Crystal record: InGaS2 (C2)

InGaS2 was modelled from InAlS2 (C2) by replacing Al by Ga.

Our DFT code relaxed the cell in PBEsol, with our DFT code's soft PAW datasets, plane waves to 420 eV, Gaussian smearing of 0.02 eV. That geometry also served for the hybrid HSE06 (VASP) and the hybrid PBE0 (our DFT code). A copy was also relaxed with LDA (GPAW).

Computing times, on virtual CPUs of a shared AMD EPYC server
Method | k-points | One run
PBEsol (our DFT code) | 5×5×4 | 43 s on 1 CPU
LDA (GPAW) | 5×5×4 | not given
PBE0 (our DFT code) | 3×3×2 | 63 s on 1 CPU
HSE06 (VASP) | 3×3×2 | not given
One run is the wall time to compute the 8-atom cell from scratch, at fixed geometry with those k-points, plus any analysis of its bands, orbitals and charges, which differs between methods.

The formation energy's elemental references include the S8 molecule. PBE0 is a global hybrid on PBE. PBE0 typically makes a semiconductor's gap 0.5 eV too wide.

The crystal is monoclinic (C2). Its primitive cell in extended XYZ format, in Å:
8
Lattice="5.3253 -2.9678 0.2416 5.3253 2.9678 0.2416 -2.8613 0 6.4222" pbc="T T T"
Ga 5.325 -0.322 0.242
Ga 5.325 2.631 0.242
S 5.105 1.16 1.974
S 2.685 1.16 4.932
S 7.046 -1.797 0.575
S 0.743 -1.797 6.331
In -0.049 0.268 4.208
In 7.838 0.268 2.698

Ga has 4 S at 2.28 to 2.31 Å.

Property | Method and value
Band gap (eV) | PBEsol gives 0.68, HSE06 gives 1.30, PBE0 gives 1.92, LDA gives 0.06
Formation energy (eV/atom) | PBEsol gives −0.504, LDA gives −0.540
Volume per atom (Å³) | PBEsol gives 25.89, LDA gives 23.70
Mean static permittivity | PBEsol gives 23.0
Bulk modulus (GPa) | PBEsol gives 9
Harmonic-mean electron mass (m_e) | PBEsol gives 0.381
Harmonic-mean hole mass (m_e) | PBEsol gives 0.95
Mean electronic permittivity | PBEsol gives 8.17

In PBEsol the gap is indirect; the valence edge is mainly S p and In s; the conduction edge is mainly In p and Ga s. MS-B86bl in the program VASP has no result, as its relaxation didn't settle in 14 steps. r2SCAN in our DFT code has no result, as its relaxation didn't settle in 14 steps.

At 0 K, PBEsol finds no imaginary vibration at the zone centre.